Relaxed structures: W2RhCo5

Biaxial strain was applied to W2RhCo5 in the (100) plane. Positive strain is tensile. Indices refer to the conventional cell of the ordered crystal (Amm2). On the hexagonal axes of the simpler crystal in which Co and Rh aren't told apart, (100) is of the type {0001}. The atoms and the rest of the lattice relaxed, so that the only stress is the imposed one.

W2RhCo5 (Amm2), +1% biaxial strain in the (100) plane, spin-polarized, relaxed in PBEsol (VASP):
{"group": "Amm2", "cell": {"a": 4.069, "b": 5.211, "c": 8.918}, "sites": [["Co", "2a", 0, 0, 0.8376], ["Co", "4d", 0, 0.2493, 0.5792], ["Co", "4e", 0.5, 0.243, 0.9176], ["Rh", "2b", 0.5, 0, 0.1608], ["W", "2a", 0, 0, 0.3413], ["W", "2b", 0.5, 0, 0.6668]]}

W2RhCo5 (Amm2), +2% biaxial strain in the (100) plane, spin-polarized, relaxed in PBEsol (VASP):
{"group": "Amm2", "cell": {"a": 4.042, "b": 5.263, "c": 9.006}, "sites": [["Co", "2a", 0, 0, 0.8376], ["Co", "4d", 0, 0.2482, 0.5788], ["Co", "4e", 0.5, 0.2427, 0.9176], ["Rh", "2b", 0.5, 0, 0.1609], ["W", "2a", 0, 0, 0.3419], ["W", "2b", 0.5, 0, 0.6669]]}

W2RhCo5 (Amm2), +3% biaxial strain in the (100) plane, spin-polarized, relaxed in PBEsol (VASP):
{"group": "Amm2", "cell": {"a": 4.014, "b": 5.314, "c": 9.095}, "sites": [["Co", "2a", 0, 0, 0.8376], ["Co", "4d", 0, 0.2469, 0.5784], ["Co", "4e", 0.5, 0.2424, 0.9175], ["Rh", "2b", 0.5, 0, 0.161], ["W", "2a", 0, 0, 0.3426], ["W", "2b", 0.5, 0, 0.667]]}

W2RhCo5 (Amm2), +3% biaxial strain in the (100) plane, other dimensions held, spin-polarized, relaxed in PBEsol (VASP):
{"group": "Amm2", "cell": {"a": 4.095, "b": 5.314, "c": 9.095}, "sites": [["Co", "2a", 0, 0, 0.837], ["Co", "4d", 0, 0.2473, 0.5788], ["Co", "4e", 0.5, 0.2435, 0.9176], ["Rh", "2b", 0.5, 0, 0.1613], ["W", "2a", 0, 0, 0.3421], ["W", "2b", 0.5, 0, 0.6668]]}
